Relaxed structures: SnGeSi4As8

In SnGeSi4As8, every As atom was replaced by P or Sb. Each began in the structure of SnGeSi4As8, and the atoms and the lattice relaxed within its symmetry.

SnGeSi4P8 (Pm), unstable to distortion according to a learned potential, relaxed in PBE (VASP):
{"group": "Pm", "cell": {"a": 9.713, "b": 3.695, "c": 9.98, "beta": 119.11}, "sites": [["Ge", "1b", 0.7486, 0.5, 0.5912], ["P", "1a", 0.3334, 0, 0.6676], ["P", "1a", 0.372, 0, 0.0453], ["P", "1a", 0.7748, 0, 0.7499], ["P", "1a", 0.9691, 0, 0.2301], ["P", "1b", 0.3582, 0.5, 0.3912], ["P", "1b", 0.6124, 0.5, 0.9756], ["P", "1b", 0.6581, 0.5, 0.3284], ["P", "1b", 0.9914, 0.5, 0.5936], ["Si", "1a", 0.2309, 0, 0.4138], ["Si", "1a", 0.5934, 0, 0.8299], ["Si", "1b", 0.3934, 0.5, 0.184], ["Si", "1b", 0.8233, 0.5, 0.2255], ["Sn", "1a", 0.141, 0, 0.774]]}

SnGeSi4P8 (Pm), held on the lattice of SnGeSi4As8, relaxed in PBE (VASP):
{"group": "Pm", "cell": {"a": 10.152, "b": 3.807, "c": 10.379, "beta": 115.77}, "sites": [["Ge", "1b", 0.8518, 0.5, 0.6036], ["P", "1a", 0.2774, 0, 0.2348], ["P", "1a", 0.3216, 0, 0.654], ["P", "1a", 0.675, 0, 0.0593], ["P", "1a", 0.9811, 0, 0.7472], ["P", "1b", 0.0331, 0.5, 0.3772], ["P", "1b", 0.3509, 0.5, 0.9579], ["P", "1b", 0.6238, 0.5, 0.6227], ["P", "1b", 0.6707, 0.5, 0.3364], ["Si", "1a", 0.1817, 0, 0.4062], ["Si", "1a", 0.2299, 0, 0.8206], ["Si", "1b", 0.4038, 0.5, 0.2096], ["Si", "1b", 0.7889, 0.5, 0.1923], ["Sn", "1a", 0.6103, 0, 0.7783]]}
